Relaxed structures: V2WMn2

In V2WMn2, every Mn atom was replaced by Cr, Fe or Nb. Each began in the structure of V2WMn2, and the atoms and the lattice relaxed within its symmetry.

V2WMn2 (R-3m), relaxed in HSE06:
{"group": "R-3m", "cell": {"a": 4.147, "c": 12.549}, "sites": [["Mn", "6c", 0, 0, 0.2011], ["V", "6c", 0, 0, 0.3999], ["W", "3a", 0, 0, 0]]}

V2WFe2 (R-3m), spin-polarized, relaxed in PBEsol:
{"group": "R-3m", "cell": {"a": 4.127, "c": 12.635}, "sites": [["Fe", "6c", 0, 0, 0.2022], ["V", "6c", 0, 0, 0.4037], ["W", "3a", 0, 0, 0]]}

V2WNb2 (R-3m), relaxed in PBEsol:
{"group": "R-3m", "cell": {"a": 4.407, "c": 13.61}, "sites": [["Nb", "6c", 0, 0, 0.2022], ["V", "6c", 0, 0, 0.3976], ["W", "3a", 0, 0, 0]]}

V2WNb2 (R-3m), relaxed in HSE06:
{"group": "R-3m", "cell": {"a": 4.31, "c": 14.424}, "sites": [["Nb", "6c", 0, 0, 0.2039], ["V", "6c", 0, 0, 0.3977], ["W", "3a", 0, 0, 0]]}

V2WNb2 (R-3m), held on the lattice of V2WMn2, relaxed in r2SCAN:
{"group": "R-3m", "cell": {"a": 4.149, "c": 12.649}, "sites": [["Nb", "6c", 0, 0, 0.2037], ["V", "6c", 0, 0, 0.3992], ["W", "3a", 0, 0, 0]]}

V2WNb2 (R-3m), held on the lattice of V2WMn2, relaxed in PBEsol:
{"group": "R-3m", "cell": {"a": 4.126, "c": 12.579}, "sites": [["Nb", "6c", 0, 0, 0.2038], ["V", "6c", 0, 0, 0.3995], ["W", "3a", 0, 0, 0]]}
